ZrSnGeSiO8 (P-1)

This crystal was derived from Ge3SiO8 (C2/m; itself made from GeO2 by substitution) by replacing 33.3% of the Ge by Sn in an ordered pattern, then replacing 50% of the Ge by Zr in an ordered pattern.

We optimised the atoms and lattice with plane-wave PBEsol in our DFT code, keeping the symmetry. We then ran the hybrid HSE06@PBE (GPAW) on the result. For comparison we relaxed it with the machine-learned potential MACE-MPA-0.

Computing times, on virtual CPUs of a shared Intel Xeon (Granite Rapids) server
Method | k-points | One run
PBEsol (our DFT code) | 5×5×6 | 92 s on 1 CPU
r2SCAN (our DFT code) | 5×5×6 | 57 s on 1 CPU
HSE06@PBE (GPAW) | 3×3×3 | not given
MACE-MPA-0 | n/a | under 1 s on 1 CPU
One run is the wall time to compute the 12-atom cell from scratch, at fixed geometry with those k-points, plus any analysis of its bands, orbitals and charges, which differs between methods.

Property | Method and value
Band gap (eV) | PBEsol gives 2.38, HSE06@PBE gives 4.28
Formation energy (eV/atom) | PBEsol gives −2.345, MACE-MPA-0 gives −2.376
Volume per atom (Å³) | PBEsol gives 10.39, MACE-MPA-0 gives 10.76
Bulk modulus (GPa) | PBEsol gives 218, MACE-MPA-0 gives 189
Harmonic-mean electron mass (m_e) | PBEsol gives 0.339
Harmonic-mean hole mass (m_e) | PBEsol gives 1.66

In PBEsol the gap is direct; the valence edge is mainly O p.

At 0 K, PBEsol finds it unstable, with imaginary vibration at the zone centre (down to 78i cm⁻¹).

{"space_group": "P-1 (No. 2)", "abc_angstrom": [4.607, 5.387, 5.392], "angles": [68.82, 89.24, 89.04], "sites": [["O", "2i", 0.2969, 0.3748, 0.8102], ["O", "2i", 0.2275, 0.358, 0.3288], ["O", "2i", 0.6705, 0.1869, 0.6205], ["O", "2i", 0.844, 0.1627, 0.1238], ["Si", "1h", 0.5, 0.5, 0.5], ["Sn", "1b", 0, 0, 0.5], ["Zr", "1d", 0.5, 0, 0], ["Ge", "1c", 0, 0.5, 0]]}